Triclinic Mg2Cd4TeSe5 from first principles

Mg2Cd4TeSe5 was built from MgCd2Te3 (Cc) by replacing 83.3% of the Te by Se in an ordered pattern.

Method
HSE06: hybrid DFT (VASP), gave the structure
r2SCAN: meta-GGA DFT (VASP), relaxed for itself
PET-OMat-S: machine-learned potential, relaxed for itself

Computing times, on virtual CPUs of a shared AMD EPYC server
Method | k-points | One run
HSE06 (VASP) | 2×2×2 | 5.9 min on 6 CPUs
r2SCAN (VASP) | 4×4×4 | 3.7 min on 4 CPUs
r2SCAN0 (VASP) | 2×2×2 | 2.7 min on 12 CPUs
PET-OMat-S | n/a | under 1 s on 1 CPU
One run is the wall time to compute the 12-atom cell from scratch, at fixed geometry with those k-points, plus any analysis of its bands, orbitals and charges, which differs between methods. Semilocal runs correct the energies, forces and stresses of HSE06 (VASP) for a coarse k-mesh, and a single run's time leaves them out.

Spin-orbit coupling is left out of the properties listed below, though the crystal holds Te. The HSE06 k-mesh is coarse, which can put its gap about 0.05 eV off.

Structure
Triclinic, P1 (No. 1), with a = 7.526 Å, b = 7.530 Å, c = 7.545 Å, α = 80.5°, β = 70.5°, γ = 60.1°
Mg (0.077, 0.834, 0.021), (0.901, 0.185, 0.492)
Cd (0.252, 0.487, 0.497), (0.751, 0.497, 0.998), (0.417, 0.165, 0.999), (0.595, 0.833, 0.495)
Se (0.716, 0.831, 0.120), (0.550, 0.166, 0.623), (0.875, 0.493, 0.623), (0.371, 0.503, 0.122), (0.039, 0.163, 0.130)
Te (0.197, 0.842, 0.632)

Properties
Method | Band gap (eV) | Formation energy (eV/atom) | Volume per atom (Å³) | Bulk modulus (GPa)
HSE06 | 2.01 | −0.923 | 29.13 | n/a
r2SCAN | 1.59 | −0.935 | 29.03 | n/a
PET-OMat-S | n/a | −0.783 | 29.95 | 43

In HSE06 the gap is direct; the valence edge is mainly Se p and Te p; the conduction edge is mainly Cd s and Se s. r2SCAN0 typically makes a semiconductor's gap 0.7 eV too wide. The hybrid r2SCAN0 in the program VASP disagrees on the band gap, giving 2.96 eV. PBEsol in the program VASP disagrees on the band gap, giving 1.02 eV.

Stability
At 0 K, PET-OMat-S finds no imaginary vibration at the zone centre. Its HSE06 energy of mixing from MgCd2Te3 and MgCd2Se3 in the Cc structure is +12 meV/atom.